Relaxed structures: BaCdAu2Ag

In BaCdAu2Ag, a fraction x of the Ag atoms was replaced by Zn. Every composition used one cell of 10 atoms with 2 of these sites, and the atoms and the lattice relaxed.

BaCdAu2Ag (F222), relaxed in PBEsol (our DFT code):
{"group": "F222", "cell": {"a": 6.14, "b": 6.152, "c": 12.645}, "sites": [["Ag", "4d", 0.25, 0.25, 0.75], ["Au", "8g", 0, 0, 0.3919], ["Ba", "4a", 0, 0, 0], ["Cd", "4c", 0.25, 0.25, 0.25]]}

BaCdAu2Ag (F222), relaxed in vdW-DF-cx (VASP):
{"group": "F222", "cell": {"a": 6.13, "b": 6.143, "c": 12.766}, "sites": [["Ag", "4d", 0.25, 0.25, 0.75], ["Au", "8g", 0, 0, 0.3925], ["Ba", "4a", 0, 0, 0], ["Cd", "4c", 0.25, 0.25, 0.25]]}

BaCdAu2Ag (F222), relaxed in HISS (our DFT code):
{"group": "F222", "cell": {"a": 6.251, "b": 6.264, "c": 12.947}, "sites": [["Ag", "4d", 0.25, 0.25, 0.75], ["Au", "8g", 0, 0, 0.3923], ["Ba", "4a", 0, 0, 0], ["Cd", "4c", 0.25, 0.25, 0.25]]}

BaCdAu2Ag (F222), relaxed in HSE06 (our DFT code):
{"group": "F222", "cell": {"a": 6.257, "b": 6.271, "c": 12.938}, "sites": [["Ag", "4d", 0.25, 0.25, 0.75], ["Au", "8g", 0, 0, 0.3923], ["Ba", "4a", 0, 0, 0], ["Cd", "4c", 0.25, 0.25, 0.25]]}

Ba2Cd2Au4ZnAg (C222), relaxed in vdW-DF-cx (VASP):
{"group": "C222", "cell": {"a": 6.227, "b": 12.402, "c": 6.2}, "sites": [["Ag", "2b", 0, 0.5, 0], ["Au", "8l", 0.2376, 0.1384, 0.2638], ["Ba", "4k", 0.25, 0.25, 0.7585], ["Cd", "2a", 0, 0, 0], ["Cd", "2c", 0, 0.5, 0.5], ["Zn", "2d", 0, 0, 0.5]]}

Ba2Cd2Au4ZnAg (C222), relaxed in OFR2 (VASP):
{"group": "C222", "cell": {"a": 6.254, "b": 12.315, "c": 6.218}, "sites": [["Ag", "2b", 0, 0.5, 0], ["Au", "8l", 0.2368, 0.1374, 0.2642], ["Ba", "4k", 0.25, 0.25, 0.7579], ["Cd", "2a", 0, 0, 0], ["Cd", "2c", 0, 0.5, 0.5], ["Zn", "2d", 0, 0, 0.5]]}

Ba2Cd2Au4ZnAg (C222), relaxed in HISS (our DFT code):
{"group": "C222", "cell": {"a": 6.358, "b": 12.528, "c": 6.324}, "sites": [["Ag", "2b", 0, 0.5, 0], ["Au", "8l", 0.2365, 0.1375, 0.2646], ["Ba", "4k", 0.25, 0.25, 0.7578], ["Cd", "2a", 0, 0, 0], ["Cd", "2c", 0, 0.5, 0.5], ["Zn", "2d", 0, 0, 0.5]]}

Ba2Cd2Au4ZnAg (C222), relaxed in HSE06 (our DFT code):
{"group": "C222", "cell": {"a": 6.363, "b": 12.535, "c": 6.328}, "sites": [["Ag", "2b", 0, 0.5, 0], ["Au", "8l", 0.2367, 0.1377, 0.2643], ["Ba", "4k", 0.25, 0.25, 0.7575], ["Cd", "2a", 0, 0, 0], ["Cd", "2c", 0, 0.5, 0.5], ["Zn", "2d", 0, 0, 0.5]]}

Ba2Cd2Au4ZnAg (C222), relaxed in vdW-DF-C09 (SIESTA):
{"group": "C222", "cell": {"a": 6.199, "b": 12.487, "c": 6.185}, "sites": [["Ag", "2b", 0, 0.5, 0], ["Au", "8l", 0.2383, 0.1388, 0.2633], ["Ba", "4k", 0.25, 0.25, 0.7584], ["Cd", "2a", 0, 0, 0], ["Cd", "2c", 0, 0.5, 0.5], ["Zn", "2d", 0, 0, 0.5]]}

BaCdAu2Zn (F222), relaxed in PBEsol (our DFT code):
{"group": "F222", "cell": {"a": 6.221, "b": 6.229, "c": 12.147}, "sites": [["Au", "8g", 0, 0, 0.3846], ["Ba", "4a", 0, 0, 0], ["Cd", "4c", 0.25, 0.25, 0.25], ["Zn", "4d", 0.25, 0.25, 0.75]]}

BaCdAu2Zn (F222), relaxed in vdW-DF-cx (VASP):
{"group": "F222", "cell": {"a": 6.193, "b": 6.205, "c": 12.353}, "sites": [["Au", "8g", 0, 0, 0.386], ["Ba", "4a", 0, 0, 0], ["Cd", "4d", 0.25, 0.25, 0.75], ["Zn", "4c", 0.25, 0.25, 0.25]]}

BaCdAu2Zn (F222), relaxed in vdW-DF-C09 (SIESTA):
{"group": "F222", "cell": {"a": 6.144, "b": 6.153, "c": 12.506}, "sites": [["Au", "8g", 0, 0, 0.3868], ["Ba", "4a", 0, 0, 0], ["Cd", "4d", 0.25, 0.25, 0.75], ["Zn", "4c", 0.25, 0.25, 0.25]]}
